Relaxed structures: TaInS2

Superlattices of TaInS2 and TaInSe2 were built with (11-20) interfaces. Each has n planes of S and then n of Se, and n was varied. Indices refer to the conventional cell of the ordered crystal (P-6m2). Each stands free: its atoms and lattice relaxed, so the two kinds of layer share one in-plane lattice. The two pure crystals are given unstrained, in the same structure.

TaInS2 (P-6m2), relaxed in revPBE (GPAW):
{"group": "P-6m2", "cell": {"a": 3.355, "c": 9.05}, "sites": [["In", "1c", "1/3", "2/3", 0], ["S", "2h", "1/3", "2/3", 0.3273], ["Ta", "1f", "2/3", "1/3", 0.5]]}

TaInS2 (P-6m2), relaxed in AM05 (SIESTA):
{"group": "P-6m2", "cell": {"a": 3.278, "c": 8.788}, "sites": [["In", "1c", "1/3", "2/3", 0], ["S", "2h", "1/3", "2/3", 0.3231], ["Ta", "1f", "2/3", "1/3", 0.5]]}

TaInSeS (Pmm2), 1 + 1 superlattice, relaxed in revPBE (GPAW):
{"group": "Pmm2", "cell": {"a": 3.421, "b": 9.385, "c": 5.92}, "sites": [["In", "1a", 0, 0, 0.6715], ["In", "1c", 0.5, 0, 0.1709], ["S", "2h", 0.5, 0.3314, 0.1671], ["Se", "2g", 0, 0.3242, 0.6632], ["Ta", "1b", 0, 0.5, 0.3176], ["Ta", "1d", 0.5, 0.5, 0.8461]]}

TaInSeS (Pmm2), 1 + 1 superlattice, relaxed in AM05 (SIESTA):
{"group": "Pmm2", "cell": {"a": 3.345, "b": 9.119, "c": 5.777}, "sites": [["In", "1a", 0, 0, 0.6709], ["In", "1c", 0.5, 0, 0.1703], ["S", "2h", 0.5, 0.3273, 0.1668], ["Se", "2g", 0, 0.3184, 0.6639], ["Ta", "1b", 0, 0.5, 0.3184], ["Ta", "1d", 0.5, 0.5, 0.8457]]}

TaInSeS (Pmc21), 2 + 2 superlattice, relaxed in AM05 (SIESTA):
{"group": "Pmc2_1", "cell": {"a": 9.101, "b": 6.684, "c": 5.778}, "sites": [["In", "2a", 0, 0.1219, 0.1741], ["In", "2a", 0, 0.3749, 0.6712], ["S", "4c", 0.3276, 0.3773, 0.6648], ["Se", "4c", 0.3174, 0.1281, 0.1647], ["Ta", "2b", 0.5, 0.1335, 0.8246], ["Ta", "2b", 0.5, 0.3839, 0.3379]]}

TaInSeS (Pmm2), 3 + 3 superlattice, relaxed in PBEsol (VASP):
{"group": "Pmm2", "cell": {"a": 9.029, "b": 10.038, "c": 5.764}, "sites": [["In", "1a", 0, 0, 0.33], ["In", "1b", 0, 0.5, 0.8205], ["In", "2g", 0, 0.1665, 0.829], ["In", "2g", 0, 0.3352, 0.3245], ["S", "2e", 0.3267, 0, 0.335], ["S", "4i", 0.3259, 0.1623, 0.8347], ["Se", "2f", 0.3165, 0.5, 0.8356], ["Se", "4i", 0.317, 0.3287, 0.3366], ["Ta", "1c", 0.5, 0, 0.6669], ["Ta", "1d", 0.5, 0.5, 0.1719], ["Ta", "2h", 0.5, 0.1597, 0.1618], ["Ta", "2h", 0.5, 0.3259, 0.6769]]}

TaInSeS (Pmm2), 3 + 3 superlattice, relaxed in AM05 (SIESTA):
{"group": "Pmm2", "cell": {"a": 9.134, "b": 10.058, "c": 5.767}, "sites": [["In", "1a", 0, 0, 0.3287], ["In", "1b", 0, 0.5, 0.8176], ["In", "2g", 0, 0.1671, 0.8285], ["In", "2g", 0, 0.3363, 0.3223], ["S", "2e", 0.3293, 0, 0.3348], ["S", "4i", 0.3281, 0.1619, 0.8349], ["Se", "2f", 0.3173, 0.5, 0.8364], ["Se", "4i", 0.3181, 0.3284, 0.3374], ["Ta", "1c", 0.5, 0, 0.6674], ["Ta", "1d", 0.5, 0.5, 0.1724], ["Ta", "2h", 0.5, 0.1592, 0.1612], ["Ta", "2h", 0.5, 0.3251, 0.6791]]}

TaInSe2 (P-6m2), relaxed in revPBE (GPAW):
{"group": "P-6m2", "cell": {"a": 3.477, "c": 9.615}, "sites": [["In", "1c", "1/3", "2/3", 0], ["Se", "2h", "1/3", "2/3", 0.3259], ["Ta", "1f", "2/3", "1/3", 0.5]]}

TaInSe2 (P-6m2), relaxed in AM05 (SIESTA):
{"group": "P-6m2", "cell": {"a": 3.398, "c": 9.358}, "sites": [["In", "1c", "1/3", "2/3", 0], ["Se", "2h", "1/3", "2/3", 0.3206], ["Ta", "1f", "2/3", "1/3", 0.5]]}
